Relaxed structures: SiGe

In SiGe, one Si atom in 24 (site 6 of 6) was replaced by Al or In. All runs used one cell of 48 atoms, in which the atoms and the lattice relaxed.

Al substituting for Si (site 6 of 6) in SiGe (P1), 1 in 24, relaxed in r2SCAN:
48
Lattice="7.9415 -1.9692 6.4238 2.268 -7.8591 -6.4172 2.2597 7.8576 -6.4182" pbc="T T T"
Al 6.794 0.004 -9.617
Si 3.399 1.986 -9.638
Ge 5.641 -2.002 -8.833
Ge 5.64 1.991 -8.832
Si 9.077 -3.932 -6.384
Ge 5.684 -1.984 -6.405
Si 12.443 -1.967 -6.416
Si 9.104 -0.003 -6.371
Ge 5.683 1.985 -6.404
Ge 4.508 -3.952 -5.577
Si 7.971 -1.967 -5.625
Ge 4.511 0.001 -5.598
Si 7.966 1.959 -5.63
Ge 4.5 3.947 -5.581
Ge 7.943 -5.91 -3.224
Si 4.521 -3.936 -3.192
Si 11.341 -3.938 -3.231
Ge 7.943 -1.973 -3.225
Si 4.531 -0.005 -3.21
Ge 7.926 1.971 -3.229
Si 4.51 3.931 -3.196
Ge 3.406 -1.967 -2.465
Ge 3.398 1.958 -2.461
Ge 10.238 -5.899 -2.39
Ge 6.776 -3.942 -2.379
Ge 10.244 -1.966 -2.388
Ge 6.776 -0.002 -2.383
Ge 10.215 1.969 -2.391
Ge 6.763 3.936 -2.379
Ge 6.82 -7.876 -2.344
Si 10.176 -5.901 0.029
Si 6.813 -3.933 0.033
Ge 3.423 -1.958 -0.027
Si 10.176 -1.97 0.03
Si 6.81 -0.004 0.029
Ge 3.42 1.953 -0.024
Si 10.171 1.965 0.029
Si 9.082 -7.868 0.83
Si 9.062 -3.934 0.801
Si 5.695 -1.967 0.779
Ge 2.237 -0.008 0.791
Si 9.059 -0.002 0.798
Si 5.696 1.957 0.788
Si 9.062 3.93 0.807
Si 9.085 -3.941 3.177
Ge 5.684 -1.963 3.182
Si 9.072 -0.005 3.174
Ge 7.973 -1.98 4.01

Al substituting for Si (site 6 of 6) in SiGe (P1), 1 in 24, relaxed in PBE:
48
Lattice="8.0177 -1.9858 6.4845 2.2878 -7.9311 -6.4773 2.2818 7.9296 -6.4775" pbc="T T T"
Al 6.859 0.004 -9.703
Ge 5.693 -2.019 -8.923
Ge 5.693 2.009 -8.922
Ge 5.742 -2.003 -6.466
Si 12.553 -1.984 -6.469
Ge 5.742 2.004 -6.464
Si 9.165 -3.968 -6.437
Si 9.194 -0.002 -6.423
Si 8.053 -1.984 -5.681
Si 8.05 1.979 -5.685
Ge 4.546 -3.988 -5.625
Ge 4.55 0.002 -5.648
Ge 4.539 3.984 -5.63
Ge 8.018 -5.965 -3.257
Si 11.448 -3.973 -3.267
Ge 8.019 -1.99 -3.257
Ge 8.002 1.991 -3.261
Si 4.563 -3.971 -3.221
Si 4.574 -0.005 -3.238
Si 11.449 0.019 -3.249
Si 4.552 3.967 -3.224
Ge 3.436 -1.985 -2.494
Ge 3.428 1.976 -2.49
Ge 6.878 -7.948 -2.359
Ge 10.339 -5.952 -2.41
Ge 6.836 -3.978 -2.397
Ge 10.346 -1.982 -2.408
Ge 6.837 -0.001 -2.4
Ge 10.317 1.989 -2.41
Ge 6.823 3.973 -2.396
Si 10.266 -5.953 0.036
Si 6.88 -3.968 0.039
Ge 3.46 -1.974 -0.028
Si 10.266 -1.986 0.037
Si 6.878 -0.004 0.036
Ge 3.457 1.97 -0.024
Si 10.262 1.985 0.036
Si 9.165 -7.939 0.839
Si 9.145 -3.969 0.809
Si 5.756 -1.984 0.783
Ge 2.253 -0.008 0.805
Si 9.143 0 0.806
Si 5.758 1.976 0.793
Si 9.145 3.968 0.814
Si 9.171 -3.976 3.2
Ge 5.739 -1.98 3.208
Si 9.158 -0.004 3.198
Ge 8.054 -1.997 4.049

In substituting for Si (site 6 of 6) in SiGe (P1), 1 in 24, relaxed in r2SCAN:
48
Lattice="7.9621 -1.9751 6.4413 2.2737 -7.8781 -6.4329 2.2642 7.8772 -6.4351" pbc="T T T"
In 6.812 0.007 -9.641
Ge 5.604 -2.09 -8.806
Ge 5.601 2.083 -8.803
Si 9.101 -3.944 -6.396
Ge 5.691 -2 -6.39
Si 9.139 -0.005 -6.359
Ge 5.69 2.001 -6.388
Ge 4.513 -3.976 -5.583
Si 7.992 -1.976 -5.635
Ge 4.518 0.002 -5.611
Si 7.987 1.968 -5.64
Ge 4.504 3.971 -5.588
Si 1.154 -1.982 -3.259
Ge 7.972 -5.918 -3.235
Si 4.537 -3.939 -3.2
Si 11.357 -3.949 -3.238
Ge 7.963 -1.98 -3.228
Si 4.544 -0.005 -3.22
Si 11.352 0.028 -3.211
Ge 7.935 1.982 -3.234
Si 4.52 3.933 -3.204
Ge 3.423 -1.972 -2.492
Ge 3.41 1.96 -2.487
Ge 10.265 -5.915 -2.398
Ge 6.794 -3.955 -2.382
Ge 10.268 -1.969 -2.388
Ge 6.792 -0.002 -2.391
Ge 10.226 1.983 -2.396
Ge 6.773 3.949 -2.381
Ge 6.942 -7.904 -2.308
Ge 3.439 -1.977 -0.056
Ge 3.437 1.97 -0.05
Si 10.202 -5.916 0.03
Si 6.832 -3.943 0.034
Si 10.199 -1.976 0.034
Si 6.829 -0.005 0.026
Si 10.194 1.97 0.029
Si 10.186 5.905 -0.019
Ge 2.245 -0.009 0.683
Si 9.116 -7.886 0.848
Si 9.085 -3.946 0.803
Si 5.707 -1.97 0.772
Si 9.08 -0.001 0.799
Si 5.71 1.958 0.786
Si 9.085 3.939 0.808
Ge 5.712 -1.986 3.179
Si 9.096 -0.006 3.178
Ge 7.999 -1.994 4.004

In substituting for Si (site 6 of 6) in SiGe (P1), 1 in 24, relaxed in PBE:
48
Lattice="8.0399 -1.9916 6.503 2.2935 -7.9514 -6.494 2.287 7.9505 -6.4952" pbc="T T T"
In 6.879 0.007 -9.726
Ge 5.653 -2.111 -8.895
Ge 5.653 2.104 -8.891
Si 9.19 -3.979 -6.451
Si 12.572 -1.989 -6.508
Ge 5.75 -2.018 -6.449
Si 9.232 -0.003 -6.41
Ge 5.75 2.022 -6.447
Si 8.077 -1.993 -5.691
Ge 4.558 0.003 -5.661
Si 8.072 1.988 -5.696
Ge 4.551 -4.013 -5.631
Ge 4.543 4.01 -5.636
Ge 8.05 -5.973 -3.269
Si 11.464 -3.985 -3.276
Si 1.165 -2.002 -3.297
Ge 8.041 -1.997 -3.262
Ge 8.012 2.003 -3.267
Si 4.581 -3.975 -3.229
Si 4.588 -0.005 -3.249
Si 11.462 0.031 -3.246
Si 4.563 3.969 -3.232
Ge 3.454 -1.99 -2.523
Ge 3.441 1.977 -2.517
Ge 10.367 -5.968 -2.418
Ge 6.856 -3.991 -2.4
Ge 10.372 -1.985 -2.408
Ge 6.854 0 -2.409
Ge 10.328 2.004 -2.416
Ge 6.834 3.989 -2.399
Ge 7.007 -7.977 -2.322
Ge 3.477 -1.994 -0.058
Ge 3.475 1.988 -0.051
Si 10.294 -5.969 0.036
Si 6.901 -3.978 0.04
Si 10.292 -1.992 0.041
Si 6.898 -0.004 0.032
Si 10.286 1.99 0.036
Ge 2.26 -0.009 0.694
Si 9.17 -3.981 0.811
Si 5.769 -1.986 0.775
Si 9.165 0.001 0.807
Si 5.773 1.978 0.791
Si 9.171 3.978 0.816
Si 9.202 -7.958 0.857
Ge 5.77 -2.004 3.205
Si 9.184 -0.005 3.203
Ge 8.082 -2.011 4.044
